Relaxed structures: HgZn2STe2

One point defect at a time was put into HgZn2STe2: Te vacancy (next to 3 Hg and 1 Zn); S-on-Te antisite (next to 3 Hg and 1 Zn); Hg vacancy. The perfect cell has 24 atoms. Its lattice was held, and the atoms relaxed.

HgZn2STe2 (P3m1), relaxed in LDA (CP2K):
{"group": "P3m1", "cell": {"a": 4.191, "c": 10.428}, "sites": [["Hg", "1a", 0, 0, 0.471], ["S", "1a", 0, 0, 0.2323], ["Te", "1b", "1/3", "2/3", 0.9294], ["Te", "1c", "2/3", "1/3", 0.5943], ["Zn", "1b", "1/3", "2/3", 0.1805], ["Zn", "1c", "2/3", "1/3", 0.8426]]}

A neutral Te vacancy (next to 3 Hg and 1 Zn) in HgZn2STe2 (P3m1), 24-atom cell, relaxed in r2SCAN (our DFT code):
{"group": "P3m1", "cell": {"a": 8.512, "c": 10.579}, "sites": [["Hg", "1a", 0, 0, 0.495], ["Hg", "3d", 0.0968, 0.5484, 0.4852], ["S", "1a", 0, 0, 0.2377], ["S", "3d", 0.0064, 0.5032, 0.2345], ["Te", "1c", "2/3", "1/3", 0.9306], ["Te", "3d", 0.1613, 0.3225, 0.9209], ["Te", "3d", 0.3558, 0.1779, 0.5762], ["Zn", "1b", "1/3", "2/3", 0.8944], ["Zn", "1c", "2/3", "1/3", 0.1881], ["Zn", "3d", 0.1648, 0.3297, 0.1781], ["Zn", "3d", 0.343, 0.1715, 0.8251]]}

A neutral Te vacancy (next to 3 Hg and 1 Zn) in HgZn2STe2 (P3m1), 24-atom cell, relaxed in PBEsol (our DFT code):
{"group": "P3m1", "cell": {"a": 8.445, "c": 10.498}, "sites": [["Hg", "1c", "2/3", "1/3", 0.4957], ["Hg", "3d", 0.1184, 0.2367, 0.4838], ["S", "1c", "2/3", "1/3", 0.2393], ["S", "3d", 0.1636, 0.3271, 0.2348], ["Te", "1b", "1/3", "2/3", 0.9314], ["Te", "3d", 0.0244, 0.5122, 0.5754], ["Te", "3d", 0.3456, 0.1728, 0.9216], ["Zn", "1a", 0, 0, 0.8945], ["Zn", "1b", "1/3", "2/3", 0.1889], ["Zn", "3d", 0.0099, 0.505, 0.8246], ["Zn", "3d", 0.3373, 0.1687, 0.1786]]}

A neutral Te vacancy (next to 3 Hg and 1 Zn) in HgZn2STe2 (P3m1), 24-atom cell, relaxed in LDA (CP2K):
{"group": "P3m1", "cell": {"a": 8.383, "c": 10.428}, "sites": [["Hg", "1c", "2/3", "1/3", 0.4903], ["Hg", "3d", 0.1177, 0.2355, 0.4844], ["S", "1c", "2/3", "1/3", 0.2374], ["S", "3d", 0.1635, 0.3269, 0.2358], ["Te", "1b", "1/3", "2/3", 0.9324], ["Te", "3d", 0.0237, 0.5119, 0.5758], ["Te", "3d", 0.3451, 0.1726, 0.9219], ["Zn", "1a", 0, 0, 0.8904], ["Zn", "1b", "1/3", "2/3", 0.1902], ["Zn", "3d", 0.0096, 0.5048, 0.8252], ["Zn", "3d", 0.3358, 0.1679, 0.1788]]}

A neutral S-on-Te antisite (next to 3 Hg and 1 Zn) in HgZn2STe2 (P3m1), 24-atom cell, relaxed in r2SCAN (our DFT code):
{"group": "P3m1", "cell": {"a": 8.512, "c": 10.579}, "sites": [["Hg", "1c", "2/3", "1/3", 0.462], ["Hg", "3d", 0.1598, 0.3196, 0.4856], ["S", "1a", 0, 0, 0.5905], ["S", "1c", "2/3", "1/3", 0.2248], ["S", "3d", 0.1644, 0.3288, 0.2407], ["Te", "1b", "1/3", "2/3", 0.9319], ["Te", "3d", 0.3251, 0.1625, 0.9238], ["Te", "3d", 0.5024, 0.0047, 0.5945], ["Zn", "1a", 0, 0, 0.8116], ["Zn", "1b", "1/3", "2/3", 0.1835], ["Zn", "3d", 0.3248, 0.1624, 0.1762], ["Zn", "3d", 0.5013, 0.0025, 0.8445]]}

A neutral S-on-Te antisite (next to 3 Hg and 1 Zn) in HgZn2STe2 (P3m1), 24-atom cell, relaxed in PBEsol (our DFT code):
{"group": "P3m1", "cell": {"a": 8.445, "c": 10.498}, "sites": [["Hg", "1c", "2/3", "1/3", 0.4621], ["Hg", "3d", 0.1594, 0.3187, 0.4847], ["S", "1a", 0, 0, 0.5887], ["S", "1c", "2/3", "1/3", 0.2248], ["S", "3d", 0.1646, 0.3293, 0.241], ["Te", "1b", "1/3", "2/3", 0.9318], ["Te", "3d", 0.3243, 0.1622, 0.9239], ["Te", "3d", 0.5022, 0.0044, 0.5944], ["Zn", "1a", 0, 0, 0.8105], ["Zn", "1b", "1/3", "2/3", 0.1848], ["Zn", "3d", 0.3253, 0.1626, 0.1773], ["Zn", "3d", 0.5013, 0.0027, 0.8446]]}

A neutral S-on-Te antisite (next to 3 Hg and 1 Zn) in HgZn2STe2 (P3m1), 24-atom cell, relaxed in LDA (CP2K):
{"group": "P3m1", "cell": {"a": 8.383, "c": 10.428}, "sites": [["Hg", "1c", "2/3", "1/3", 0.4629], ["Hg", "3d", 0.1581, 0.3162, 0.4831], ["S", "1a", 0, 0, 0.5899], ["S", "1c", "2/3", "1/3", 0.2248], ["S", "3d", 0.1646, 0.3293, 0.2401], ["Te", "1b", "1/3", "2/3", 0.9327], ["Te", "3d", 0.3247, 0.1624, 0.9242], ["Te", "3d", 0.5015, 0.0029, 0.5944], ["Zn", "1a", 0, 0, 0.812], ["Zn", "1b", "1/3", "2/3", 0.1859], ["Zn", "3d", 0.3264, 0.1632, 0.1778], ["Zn", "3d", 0.5011, 0.0023, 0.8444]]}

A neutral Hg vacancy in HgZn2STe2 (P3m1), 24-atom cell, relaxed in r2SCAN (our DFT code):
{"group": "P3m1", "cell": {"a": 8.512, "c": 10.579}, "sites": [["Hg", "3d", 0.5098, 0.0195, 0.4811], ["S", "1a", 0, 0, 0.2435], ["S", "3d", 0.5023, 0.0046, 0.2371], ["Te", "1b", "1/3", "2/3", 0.5938], ["Te", "1c", "2/3", "1/3", 0.9196], ["Te", "3d", 0.1659, 0.3317, 0.9298], ["Te", "3d", 0.2832, 0.1416, 0.5845], ["Zn", "1b", "1/3", "2/3", 0.8453], ["Zn", "1c", "2/3", "1/3", 0.1783], ["Zn", "3d", 0.1573, 0.3146, 0.184], ["Zn", "3d", 0.3313, 0.1657, 0.8326]]}

A neutral Hg vacancy in HgZn2STe2 (P3m1), 24-atom cell, relaxed in PBEsol (our DFT code):
{"group": "P3m1", "cell": {"a": 8.445, "c": 10.498}, "sites": [["Hg", "3d", 0.5098, 0.0196, 0.4816], ["S", "1a", 0, 0, 0.2465], ["S", "3d", 0.5022, 0.0043, 0.2373], ["Te", "1b", "1/3", "2/3", 0.594], ["Te", "1c", "2/3", "1/3", 0.9185], ["Te", "3d", 0.1656, 0.3312, 0.9303], ["Te", "3d", 0.2779, 0.139, 0.583], ["Zn", "1b", "1/3", "2/3", 0.8456], ["Zn", "1c", "2/3", "1/3", 0.178], ["Zn", "3d", 0.1576, 0.3152, 0.1851], ["Zn", "3d", 0.3307, 0.1654, 0.8311]]}

A neutral Hg vacancy in HgZn2STe2 (P3m1), 24-atom cell, relaxed in LDA (CP2K):
{"group": "P3m1", "cell": {"a": 8.383, "c": 10.428}, "sites": [["Hg", "3d", 0.5094, 0.0187, 0.4798], ["S", "1a", 0, 0, 0.2485], ["S", "3d", 0.502, 0.004, 0.2362], ["Te", "1b", "1/3", "2/3", 0.5944], ["Te", "1c", "2/3", "1/3", 0.919], ["Te", "3d", 0.1654, 0.3309, 0.9311], ["Te", "3d", 0.2788, 0.1394, 0.5831], ["Zn", "1b", "1/3", "2/3", 0.8462], ["Zn", "1c", "2/3", "1/3", 0.1777], ["Zn", "3d", 0.1576, 0.3152, 0.1859], ["Zn", "3d", 0.3308, 0.1654, 0.8313]]}
